Relaxed structures: TaN

In TaN, one Ta atom in 18 (6-fold site) was replaced by Ni, Lu or Ir. All runs used one cell of 36 atoms, in which the atoms and the lattice relaxed.

Lu substituting for Ta (6-fold site) in TaN (P-62m), 1 in 18, relaxed in r2SCAN:
{"group": "R3", "cell": {"a": 9.039, "c": 17.531}, "sites": [["Lu", "3a", 0, 0, 0.7501], ["N", "9b", 0.1977, 0.4582, 0.5033], ["N", "9b", 0.1983, 0.4582, 0.3303], ["N", "9b", 0.2022, 0.0733, 0.3332], ["N", "9b", 0.2023, 0.4635, 0.667], ["N", "9b", 0.2024, 0.0725, 0.1663], ["N", "9b", 0.2031, 0.0735, 0.4999], ["Ta", "3a", 0, 0, 0.0831], ["Ta", "3a", 0, 0, 0.2497], ["Ta", "3a", 0, 0, 0.4167], ["Ta", "3a", 0, 0, 0.5832], ["Ta", "3a", 0, 0, 0.9171], ["Ta", "9b", 0.0004, 0.667, 0.3333], ["Ta", "9b", 0.0006, 0.3322, 0.2499], ["Ta", "9b", 0.0008, 0.6674, 0.5001], ["Ta", "9b", 0.0016, 0.334, 0.0833]]}

Lu substituting for Ta (6-fold site) in TaN (P-62m), 1 in 18, relaxed in PBEsol:
{"group": "R3", "cell": {"a": 9.002, "c": 17.437}, "sites": [["Lu", "3a", 0, 0, 0.0835], ["N", "9b", 0.1976, 0.4587, 0.8365], ["N", "9b", 0.1982, 0.4587, 0.6637], ["N", "9b", 0.2018, 0.0725, 0.6666], ["N", "9b", 0.2019, 0.4638, 0.0003], ["N", "9b", 0.2021, 0.0719, 0.4995], ["N", "9b", 0.2027, 0.0727, 0.8333], ["Ta", "3a", 0, 0, 0.2503], ["Ta", "3a", 0, 0, 0.4164], ["Ta", "3a", 0, 0, 0.583], ["Ta", "3a", 0, 0, 0.7501], ["Ta", "3a", 0, 0, 0.9167], ["Ta", "9b", 0.0003, 0.6669, 0.6666], ["Ta", "9b", 0.0005, 0.332, 0.5833], ["Ta", "9b", 0.0007, 0.6674, 0.8335], ["Ta", "9b", 0.0013, 0.3342, 0.4166]]}

Lu substituting for Ta (6-fold site) in TaN (P-62m), 1 in 18, relaxed in HSE06:
{"group": "R3", "cell": {"a": 9.011, "c": 17.499}, "sites": [["Lu", "3a", 0, 0, 0.7501], ["N", "9b", 0.1974, 0.4581, 0.5035], ["N", "9b", 0.1981, 0.4581, 0.3302], ["N", "9b", 0.202, 0.0728, 0.3332], ["N", "9b", 0.2021, 0.4637, 0.667], ["N", "9b", 0.2022, 0.0721, 0.1662], ["N", "9b", 0.2029, 0.0731, 0.4999], ["Ta", "3a", 0, 0, 0.0831], ["Ta", "3a", 0, 0, 0.2496], ["Ta", "3a", 0, 0, 0.4167], ["Ta", "3a", 0, 0, 0.5832], ["Ta", "3a", 0, 0, 0.9171], ["Ta", "9b", 0, 0.6664, 0], ["Ta", "9b", 0.0001, 0.666, 0.1668], ["Ta", "9b", 0.0006, 0.3321, 0.2499], ["Ta", "9b", 0.0015, 0.3339, 0.0833]]}
